Relaxed structures: Fe3PdN

The amount of O in Fe3PdN was varied, by putting it in place of one N atom in cells of 40 and 20 atoms. In each cell the atoms and the lattice relaxed.

O substituting for N in Fe3PdN (Pm-3m), 12.5% O, spin-polarized, relaxed in PBEsol (VASP):
{"group": "Pm-3m", "cell": {"a": 7.606}, "sites": [["Fe", "6e", 0, 0, 0.2545], ["Fe", "6f", 0.2498, 0.5, 0.5], ["Fe", "12h", 0, 0.2503, 0.5], ["N", "1b", 0.5, 0.5, 0.5], ["N", "3c", 0, 0.5, 0.5], ["N", "3d", 0, 0, 0.5], ["O", "1a", 0, 0, 0], ["Pd", "8g", 0.2497, 0.2497, 0.2497]]}

O substituting for N in Fe3PdN (Pm-3m), 25% O, spin-polarized, relaxed in PBEsol (VASP):
{"group": "Im-3m", "cell": {"a": 7.618}, "sites": [["Fe", "12d", 0, 0.25, 0.5], ["Fe", "12e", 0, 0, 0.2547], ["N", "6b", 0, 0, 0.5], ["O", "2a", 0, 0, 0], ["Pd", "8c", 0.25, 0.25, 0.25]]}
